Computed properties of Re2S2SeTe (P3m1)

This crystal was derived from Mo2S2SeTe (P3m1; itself made from MoS2 by substitution) by replacing Mo by Re.

VASP relaxed the cell in PBE+D3(BJ), with PBE PAW potentials (S, Se, Te, Re), a 450 eV cutoff, Gaussian smearing of 0.1 eV. That geometry also served for r2SCAN (GPAW). A copy was also relaxed with LDA (GPAW).

Computing times, on virtual CPUs of a shared server
Method | k-points | One run
PBE+D3(BJ) (VASP) | 13×13×3 | not given
LDA (GPAW) | 13×13×3 | 2.6 min on 4 CPUs
r2SCAN (GPAW) | 13×13×3 | 3.9 min on 8 CPUs
One run is the wall time to compute the 6-atom cell from scratch, at fixed geometry with those k-points, plus any analysis of its bands, orbitals and charges, which differs between methods.

A machine-learned potential finds that this structure, once disturbed, distorts and gains at least 68 meV per atom. The density of states is a broadened average over interpolated bands, and can be 20% or more from the value at the Fermi level itself. The formation energy's elemental references include the S8 molecule. Bulk Re2S2SeTe was computed with parallel spins. At its relaxed geometry under PBE+D3(BJ), the lower of two antiparallel starts ends within 15 meV per magnetic atom, so the true order is left open.

The crystal is trigonal (P3m1). Its primitive cell in POSCAR format:
Re2S2SeTe
1.0
1.6338 -2.8298 0
-3.2676 0 0
0 0 -12.5284
S Se Re Te
2 1 2 1
Direct
0.6667 0.3333 0.6357
0.6667 0.3333 0.8711
0 0 0.1061
0 0 0.7541
0.6667 0.3333 0.2358
0 0 0.3971

Method | Formation energy (eV/atom) | Spin moment per atom (μB) | Volume per atom (Å³) | Density of states at E_F (states/eV per atom)
PBE+D3(BJ) | −0.150 | 0.08 | 19.31 | 0.73
r2SCAN | n/a | 0.14 | n/a | 0.57
LDA | −0.209 | 0.00 | 18.83 | 0.82

It has no band gap in PBE+D3(BJ), and the states at the Fermi level are mainly Re d.